Computed properties of CsNaMnF6 (F-43m)

This crystal was built from Rb2MnF6 (Fm-3m) by replacing 50% of the Rb by Cs in an ordered pattern, then replacing Rb by Na.

Structure relaxed by PBEsol in the program VASP. Also run on that structure: PBEsol+U (Quantum ESPRESSO; U = 3 eV on Mn 3d with atomic projectors). Relaxed separately: local-orbital PBE+U (SIESTA; U = 4.5 eV on Mn 3d).

Computing times, on virtual CPUs of a shared server
Method | k-points | One run
PBEsol (VASP) | 5×5×5 | not given
PBEsol+U (Quantum ESPRESSO) | 5×5×5 | 4 min on 1 CPU
PBE+U (SIESTA) | 5×5×5 | not given
r2SCAN (GPAW) | 5×5×5 | not given
One run is the wall time to compute the 9-atom cell from scratch, at fixed geometry with those k-points, plus any analysis of its bands, orbitals and charges, which differs between methods.

A machine-learned potential finds that this structure, once disturbed, distorts and gains at least 47 meV per atom. The formation energy's elemental references include antiferromagnetic fcc Mn. The spins were started parallel, and another order may lie lower.

data_CsNaMnF6
_symmetry_space_group_name_H-M 'F-43m'
_symmetry_Int_Tables_number 216
_cell_length_a 8.474
_cell_length_b 8.474
_cell_length_c 8.474
_cell_angle_alpha 90
_cell_angle_beta 90
_cell_angle_gamma 90
loop_
_atom_site_label
_atom_site_fract_x
_atom_site_fract_y
_atom_site_fract_z
F1 0 0 0.2143
Mn1 0 0 0
Cs1 0.25 0.25 0.75
Na1 0.25 0.25 0.25

Mn has 6 F at 1.82 Å.

Property | PBEsol | PBEsol+U | PBE+U
Band gap (eV) | 2.51 | 2.96 | 3.22
Formation energy (eV/atom) | −2.611 | n/a | n/a
Spin moment per atom (μB) | 0.33 | 0.33 | 0.33
Volume per atom (Å³) | 16.90 | n/a | 17.74
Harmonic-mean electron mass (m_e) | n/a | n/a | 3.810

In PBEsol the valence edge is mainly Mn d and F p; the conduction edge is mainly Mn d.

At 0 K, the machine-learned potential MACE-MPA-0 finds it unstable, with imaginary vibration at the zone centre (down to 65i cm⁻¹).